Relaxed structures: Ti2HfMoSi4

In Ti2HfMoSi4, every Hf atom was replaced by Zr or Ta. Each began in the structure of Ti2HfMoSi4, and the atoms and the lattice relaxed within its symmetry.

Ti2HfMoSi4 (Pmm2), unstable to distortion according to a learned potential, relaxed in r2SCAN (VASP):
{"group": "Pmm2", "cell": {"a": 3.562, "b": 7.403, "c": 4.697}, "sites": [["Hf", "1d", 0.5, 0.5, 0.4928], ["Mo", "1c", 0.5, 0, 0.5858], ["Si", "2g", 0, 0.2408, 0.6113], ["Si", "2h", 0.5, 0.2487, 0.9998], ["Ti", "1a", 0, 0, 0.1019], ["Ti", "1b", 0, 0.5, 0.0032]]}

Ti2HfMoSi4 (Pmm2), unstable to distortion according to a learned potential, relaxed in PBEsol (Quantum ESPRESSO):
{"group": "Pmm2", "cell": {"a": 3.554, "b": 7.53, "c": 4.456}, "sites": [["Hf", "1d", 0.5, 0.5, 0.5272], ["Mo", "1c", 0.5, 0, 0.5347], ["Si", "2g", 0, 0.2411, 0.5837], ["Si", "2h", 0.5, 0.2443, 0.0501], ["Ti", "1a", 0, 0, 0.0475], ["Ti", "1b", 0, 0.5, 0.0293]]}

Ti2HfMoSi4 (Pmm2), unstable to distortion according to a learned potential, relaxed in LDA (VASP) (doubtful: it relaxed to a cell whose proportions differ from the given one's by over 8%):
{"group": "Pmm2", "cell": {"a": 3.535, "b": 7.503, "c": 4.406}, "sites": [["Hf", "1d", 0.5, 0.5, 0.5312], ["Mo", "1c", 0.5, 0, 0.5337], ["Si", "2g", 0, 0.2416, 0.5793], ["Si", "2h", 0.5, 0.2441, 0.0525], ["Ti", "1a", 0, 0, 0.0445], ["Ti", "1b", 0, 0.5, 0.0331]]}

Ti2HfMoSi4 (Pmm2), unstable to distortion according to a learned potential, relaxed in PBE (CP2K):
{"group": "Pmm2", "cell": {"a": 3.584, "b": 7.431, "c": 4.7}, "sites": [["Hf", "1d", 0.5, 0.5, 0.4933], ["Mo", "1c", 0.5, 0, 0.584], ["Si", "2g", 0, 0.2413, 0.6036], ["Si", "2h", 0.5, 0.2472, 0.0079], ["Ti", "1a", 0, 0, 0.1008], ["Ti", "1b", 0, 0.5, 0.0049]]}

Ti2ZrMoSi4 (Pmm2), unstable to distortion according to a learned potential, relaxed in r2SCAN (VASP):
{"group": "Pmm2", "cell": {"a": 3.586, "b": 7.384, "c": 4.747}, "sites": [["Mo", "1c", 0.5, 0, 0.5951], ["Si", "2g", 0, 0.2388, 0.616], ["Si", "2h", 0.5, 0.2487, 0.9937], ["Ti", "1a", 0, 0, 0.1106], ["Ti", "1b", 0, 0.5, 0.9957], ["Zr", "1d", 0.5, 0.5, 0.4854]]}

Ti2ZrMoSi4 (Pmm2), unstable to distortion according to a learned potential, relaxed in PBEsol (Quantum ESPRESSO):
{"group": "Pmm2", "cell": {"a": 3.592, "b": 7.33, "c": 4.636}, "sites": [["Mo", "1c", 0.5, 0, 0.5892], ["Si", "2g", 0, 0.2397, 0.6054], ["Si", "2h", 0.5, 0.2469, 0.0042], ["Ti", "1a", 0, 0, 0.1069], ["Ti", "1b", 0, 0.5, 0.0017], ["Zr", "1d", 0.5, 0.5, 0.4891]]}

Ti2ZrMoSi4 (Pmm2), unstable to distortion according to a learned potential, relaxed in LDA (VASP):
{"group": "Pmm2", "cell": {"a": 3.575, "b": 7.294, "c": 4.601}, "sites": [["Mo", "1c", 0.5, 0, 0.5869], ["Si", "2g", 0, 0.2399, 0.605], ["Si", "2h", 0.5, 0.2463, 0.0062], ["Ti", "1a", 0, 0, 0.1056], ["Ti", "1b", 0, 0.5, 0.0024], ["Zr", "1d", 0.5, 0.5, 0.4887]]}

Ti2ZrMoSi4 (Pmm2), unstable to distortion according to a learned potential, relaxed in PBE (CP2K):
{"group": "Pmm2", "cell": {"a": 3.608, "b": 7.396, "c": 4.746}, "sites": [["Mo", "1c", 0.5, 0, 0.5951], ["Si", "2g", 0, 0.2398, 0.6078], ["Si", "2h", 0.5, 0.2473, 0.0004], ["Ti", "1a", 0, 0, 0.1117], ["Ti", "1b", 0, 0.5, 0.9973], ["Zr", "1d", 0.5, 0.5, 0.4855]]}

Ti2TaMoSi4 (Pmm2), relaxed in r2SCAN (VASP):
{"group": "Pmm2", "cell": {"a": 3.019, "b": 8.114, "c": 4.884}, "sites": [["Mo", "1c", 0.5, 0, 0.4736], ["Si", "2g", 0, 0.2414, 0.6289], ["Si", "2h", 0.5, 0.2476, 0.1253], ["Ta", "1d", 0.5, 0.5, 0.4733], ["Ti", "1a", 0, 0, 0.9778], ["Ti", "1b", 0, 0.5, 0.9729]]}

Ti2TaMoSi4 (Pmm2), relaxed in PBEsol (Quantum ESPRESSO):
{"group": "Pmm2", "cell": {"a": 2.987, "b": 8.099, "c": 4.859}, "sites": [["Mo", "1c", 0.5, 0, 0.4727], ["Si", "2g", 0, 0.2414, 0.6301], ["Si", "2h", 0.5, 0.2473, 0.125], ["Ta", "1d", 0.5, 0.5, 0.4731], ["Ti", "1a", 0, 0, 0.9771], ["Ti", "1b", 0, 0.5, 0.9728]]}

Ti2TaMoSi4 (Pmm2), relaxed in LDA (VASP):
{"group": "Pmm2", "cell": {"a": 2.978, "b": 8.059, "c": 4.828}, "sites": [["Mo", "1c", 0.5, 0, 0.4727], ["Si", "2g", 0, 0.2415, 0.6306], ["Si", "2h", 0.5, 0.2475, 0.1237], ["Ta", "1d", 0.5, 0.5, 0.4735], ["Ti", "1a", 0, 0, 0.9778], ["Ti", "1b", 0, 0.5, 0.9733]]}
